Computed properties of TiCo2NiSi2 (P21/m)

The starting structure is that of TiCoSi (Pnma), with 1/2 of the Ti replaced by Ni in one ordered arrangement.

How was it computed?
Our DFT code relaxed the cell in r2SCAN, with our DFT code's soft PAW datasets, plane waves to 500 eV, Gaussian smearing of 0.1 eV. That geometry also served for the hybrid HSE06 (our DFT code). A copy was also relaxed with PBEsol (our DFT code) and the machine-learned potential MACE-MPA-0.

Computing times, on virtual CPUs of a shared AMD EPYC server
Method | k-points | One run
r2SCAN (our DFT code) | 5×8×4 | 71 s on 1 CPU
r2SCAN (VASP) | 5×8×4 | not given
PBEsol (our DFT code) | 5×8×4 | 62 s on 1 CPU
mBEEF (VASP) | 5×8×4 | not given
r2SCAN (our DFT code, second run) | 5×8×4 | 45 s on 1 CPU
HSE06 (our DFT code) | 5×8×4 | 89 s on 4 CPUs
MACE-MPA-0 | n/a | under 1 s on 1 CPU
One run is the wall time to compute the 12-atom cell from scratch, at fixed geometry with those k-points, plus any analysis of its bands, orbitals and charges, which differs between methods.

The properties listed below are for a state with no moment on Co or Ni. HSE06 tends to make a metal's bands too wide and its moments too large, so a GGA is often nearer to measurement. The density of states is a broadened average over interpolated bands, and can be 20% or more from the value at the Fermi level itself.

Where are the atoms?
{"space_group": "P21/m (No. 11)", "abc_angstrom": [5.621, 3.623, 6.912], "angles": [90, 91.3, 90], "sites": [["Si", "2e", 0.7685, 0.25, 0.1076], ["Si", "2e", 0.2122, 0.25, 0.3659], ["Ti", "2e", 0.4656, 0.25, 0.6951], ["Co", "2e", 0.3529, 0.25, 0.0625], ["Co", "2e", 0.1679, 0.75, 0.5606], ["Ni", "2e", 0.0311, 0.75, 0.1855]]}

What does the calculation predict?
Property | r2SCAN | HSE06 | PBEsol | MACE-MPA-0
Formation energy (eV/atom) | −0.579 | n/a | −0.719 | −0.657
Volume per atom (Å³) | 11.73 | n/a | 11.61 | 12.02
Bulk modulus (GPa) | n/a | n/a | 205 | 194
Density of states within 0.4 eV of E_F (states/eV per atom) | 0.61 | 0.37 | 0.67 | n/a
Shear modulus (GPa) | n/a | n/a | 81 | 71
Debye temperature from elasticity (K) | n/a | n/a | 511 | 482

It has no band gap in r2SCAN. It has none in HSE06 either.

What is known of its stability?
At 0 K, PBEsol finds no imaginary vibration at the zone centre.